Relaxed structures: Ga5Al3N8

The Al and Ga atoms of Ga5Al3N8 were arranged in different patterns on the sites that they share. All patterns used one cell of 16 atoms with 8 of these sites, and the atoms and the lattice relaxed.

Ga5Al3N8 (P3m1), relaxed in PBE (VASP):
{"group": "P3m1", "cell": {"a": 6.366, "c": 5.168}, "sites": [["Al", "3d", 0.3328, 0.1664, 0.9976], ["Ga", "1a", 0, 0, 0.4991], ["Ga", "1b", "1/3", "2/3", 0.9986], ["Ga", "3d", 0.501, 0.002, 0.4994], ["N", "1a", 0, 0, 0.8845], ["N", "1b", "1/3", "2/3", 0.3798], ["N", "3d", 0.3328, 0.1664, 0.367], ["N", "3d", 0.5041, 0.0081, 0.8821]]}

Ga5Al3N8 (Cm), Cm order with 58% unlike pairs, relaxed in PBE (VASP):
{"group": "Cm", "cell": {"a": 11.02, "b": 6.368, "c": 5.168, "beta": 90.04}, "sites": [["Al", "2a", 0.0009, 0.5, 0.4968], ["Al", "2a", 0.1661, 0.5, 0.9975], ["Al", "2a", 0.1671, 0, 0.9974], ["Ga", "2a", 0.0006, 0, 0.4964], ["Ga", "4b", 0.2491, 0.2504, 0.4965], ["Ga", "4b", 0.417, 0.2486, 0.9967], ["N", "2a", 0.0038, 0, 0.1151], ["N", "2a", 0.0042, 0.5, 0.1275], ["N", "2a", 0.1628, 0.5, 0.627], ["N", "2a", 0.167, 0, 0.6291], ["N", "4b", 0.2461, 0.2503, 0.1127], ["N", "4b", 0.4183, 0.244, 0.6142]]}

Ga5Al3N8 (Cm), Cm order with 50% unlike pairs, relaxed in PBE (VASP):
{"group": "Cm", "cell": {"a": 11.027, "b": 6.366, "c": 5.166, "beta": 90.04}, "sites": [["Al", "2a", 0.001, 0, 0.5028], ["Al", "4b", 0.0826, 0.2486, 0.0025], ["Ga", "2a", 0.0012, 0.5, 0.5034], ["Ga", "2a", 0.3336, 0, 0.0032], ["Ga", "2a", 0.3345, 0.5, 0.0033], ["Ga", "4b", 0.2489, 0.2504, 0.5035], ["N", "2a", 0.0043, 0, 0.8748], ["N", "2a", 0.0043, 0.5, 0.8874], ["N", "2a", 0.3336, 0, 0.3835], ["N", "2a", 0.3375, 0.5, 0.3859], ["N", "4b", 0.0809, 0.2438, 0.3732], ["N", "4b", 0.246, 0.2505, 0.8851]]}
